Relaxed structures: Hf5MoFe4

Films of Hf5MoFe4 with (110) faces were cut to different thicknesses. Each has the bulk's composition, and bare surfaces. The in-plane lattice was held at the bulk's, and all atoms relaxed.

Hf5MoFe4 (P4/mmm), relaxed in PBEsol:
{"group": "P4/mmm", "cell": {"a": 3.125, "c": 15.849}, "sites": [["Fe", "2h", 0.5, 0.5, 0.0971], ["Fe", "2h", 0.5, 0.5, 0.2912], ["Hf", "1a", 0, 0, 0], ["Hf", "2g", 0, 0, 0.1953], ["Hf", "2g", 0, 0, 0.3908], ["Mo", "1d", 0.5, 0.5, 0.5]]}

The (110) surface of Hf5MoFe4 (P4/mmm), 4.4 Å film, relaxed in r2SCAN:
20
Lattice="15.9948 0 0 0 4.4522 0 0 0 15.2111" pbc="T T F"
Hf 6.052 2.226 6.411
Hf 9.943 2.226 6.411
Hf 0 2.226 6.493
Hf 3.063 2.226 6.495
Hf 12.932 2.226 6.495
Fe 1.538 0 6.75
Fe 4.656 0 6.747
Fe 11.339 0 6.747
Fe 14.457 0 6.75
Mo 7.997 0 6.934
Mo 7.997 2.226 8.277
Fe 1.538 2.226 8.462
Fe 4.656 2.226 8.464
Fe 11.339 2.226 8.464
Fe 14.457 2.226 8.462
Hf 0 0 8.718
Hf 3.063 0 8.716
Hf 12.932 0 8.716
Hf 6.052 0 8.801
Hf 9.943 0 8.801

The (110) surface of Hf5MoFe4 (P4/mmm), 4.4 Å film, relaxed in PBEsol:
20
Lattice="15.8494 0 0 0 4.4192 0 0 0 15.2111" pbc="T T F"
Hf 6.031 2.21 6.404
Hf 9.819 2.21 6.404
Hf 0 2.21 6.499
Hf 3.044 2.21 6.499
Hf 12.806 2.21 6.499
Fe 1.533 0 6.758
Fe 4.64 0 6.765
Fe 11.21 0 6.765
Fe 14.317 0 6.758
Mo 7.925 0 6.92
Mo 7.925 2.21 8.291
Fe 4.64 2.21 8.446
Fe 11.21 2.21 8.446
Fe 1.533 2.21 8.453
Fe 14.317 2.21 8.453
Hf 0 0 8.712
Hf 3.044 0 8.712
Hf 12.806 0 8.712
Hf 6.031 0 8.807
Hf 9.819 0 8.807

The (110) surface of Hf5MoFe4 (P4/mmm), 6.6 Å film, spin-polarized, relaxed in r2SCAN:
30
Lattice="15.9948 0 0 0 4.4522 0 0 0 17.4222" pbc="T T F"
Mo 7.997 0 6.421
Hf 0 2.226 6.439
Hf 6.334 2.226 6.392
Hf 9.661 2.226 6.392
Fe 4.765 0 6.532
Fe 11.229 0 6.532
Hf 3.153 2.226 6.457
Hf 12.842 2.226 6.457
Fe 1.58 0 6.566
Fe 14.415 0 6.566
Hf 0 0 8.711
Hf 3.185 0 8.711
Hf 6.362 0 8.711
Hf 9.633 0 8.711
Hf 12.81 0 8.711
Fe 1.605 2.226 8.711
Fe 4.779 2.226 8.711
Mo 7.997 2.226 8.711
Fe 11.216 2.226 8.711
Fe 14.39 2.226 8.711
Fe 1.58 0 10.856
Fe 4.765 0 10.89
Fe 11.229 0 10.89
Fe 14.415 0 10.856
Mo 7.997 0 11.001
Hf 0 2.226 10.983
Hf 3.153 2.226 10.965
Hf 6.334 2.226 11.03
Hf 9.661 2.226 11.03
Hf 12.842 2.226 10.965

The (110) surface of Hf5MoFe4 (P4/mmm), 6.6 Å film, spin-polarized, relaxed in PBEsol:
30
Lattice="15.8494 0 0 0 4.4192 0 0 0 17.4222" pbc="T T F"
Hf 6.218 2.21 6.436
Hf 9.632 2.21 6.436
Mo 7.925 0 6.501
Hf 0 2.21 6.515
Hf 3.102 2.21 6.518
Hf 12.747 2.21 6.518
Fe 4.702 0 6.644
Fe 11.147 0 6.644
Fe 1.572 0 6.68
Fe 14.278 0 6.68
Hf 0 0 8.711
Hf 3.117 0 8.711
Hf 6.246 0 8.711
Hf 9.604 0 8.711
Hf 12.732 0 8.711
Fe 1.562 2.21 8.711
Fe 4.67 2.21 8.711
Mo 7.925 2.21 8.711
Fe 11.18 2.21 8.711
Fe 14.288 2.21 8.711
Fe 1.572 0 10.742
Fe 14.278 0 10.742
Fe 4.702 0 10.779
Fe 11.147 0 10.779
Mo 7.925 0 10.921
Hf 0 2.21 10.908
Hf 3.102 2.21 10.905
Hf 12.747 2.21 10.905
Hf 6.218 2.21 10.986
Hf 9.632 2.21 10.986

The (110) surface of Hf5MoFe4 (P4/mmm), 8.8 Å film, spin-polarized, relaxed in r2SCAN:
40
Lattice="15.9948 0 0 0 4.4522 0 0 0 19.6332" pbc="T T F"
Hf 6.292 2.226 6.379
Hf 9.703 2.226 6.379
Fe 4.732 0 6.501
Mo 7.997 0 6.462
Fe 11.262 0 6.501
Hf 0 2.226 6.475
Hf 3.13 2.226 6.469
Hf 12.865 2.226 6.469
Fe 1.581 0 6.553
Fe 14.414 0 6.553
Fe 4.732 2.226 8.622
Mo 7.997 2.226 8.612
Fe 11.263 2.226 8.622
Hf 0 0 8.717
Hf 3.149 0 8.717
Hf 6.293 0 8.685
Hf 9.702 0 8.685
Hf 12.845 0 8.717
Fe 1.582 2.226 8.657
Fe 14.413 2.226 8.657
Hf 0 2.226 10.917
Hf 3.149 2.226 10.916
Hf 6.293 2.226 10.948
Hf 9.702 2.226 10.948
Hf 12.845 2.226 10.916
Fe 1.582 0 10.976
Fe 4.732 0 11.011
Mo 7.997 0 11.022
Fe 11.263 0 11.011
Fe 14.413 0 10.976
Fe 1.581 2.226 13.08
Fe 4.732 2.226 13.132
Fe 11.262 2.226 13.132
Fe 14.414 2.226 13.08
Hf 0 0 13.158
Hf 3.13 0 13.164
Hf 12.865 0 13.164
Mo 7.997 2.226 13.171
Hf 6.292 0 13.254
Hf 9.703 0 13.254

The (110) surface of Hf5MoFe4 (P4/mmm), 8.8 Å film, spin-polarized, relaxed in PBEsol:
40
Lattice="15.8494 0 0 0 4.4192 0 0 0 19.6332" pbc="T T F"
Hf 6.153 2.21 6.445
Hf 9.696 2.21 6.445
Hf 0 2.21 6.521
Hf 3.074 2.21 6.512
Hf 12.776 2.21 6.512
Mo 7.925 0 6.594
Fe 1.555 0 6.712
Fe 4.662 0 6.686
Fe 11.188 0 6.686
Fe 14.294 0 6.712
Mo 7.925 2.21 8.594
Hf 0 0 8.727
Hf 3.099 0 8.727
Hf 6.193 0 8.715
Hf 9.656 0 8.715
Hf 12.75 0 8.727
Fe 1.553 2.21 8.685
Fe 4.658 2.21 8.654
Fe 11.191 2.21 8.654
Fe 14.296 2.21 8.685
Fe 1.553 0 10.948
Fe 14.296 0 10.948
Hf 0 2.21 10.906
Hf 3.099 2.21 10.907
Hf 6.193 2.21 10.919
Hf 9.656 2.21 10.919
Hf 12.75 2.21 10.907
Fe 4.658 0 10.98
Mo 7.925 0 11.04
Fe 11.191 0 10.98
Fe 1.555 2.21 12.922
Fe 4.662 2.21 12.947
Fe 11.188 2.21 12.947
Fe 14.294 2.21 12.922
Mo 7.925 2.21 13.039
Hf 0 0 13.112
Hf 3.074 0 13.121
Hf 12.776 0 13.121
Hf 6.153 0 13.188
Hf 9.696 0 13.188
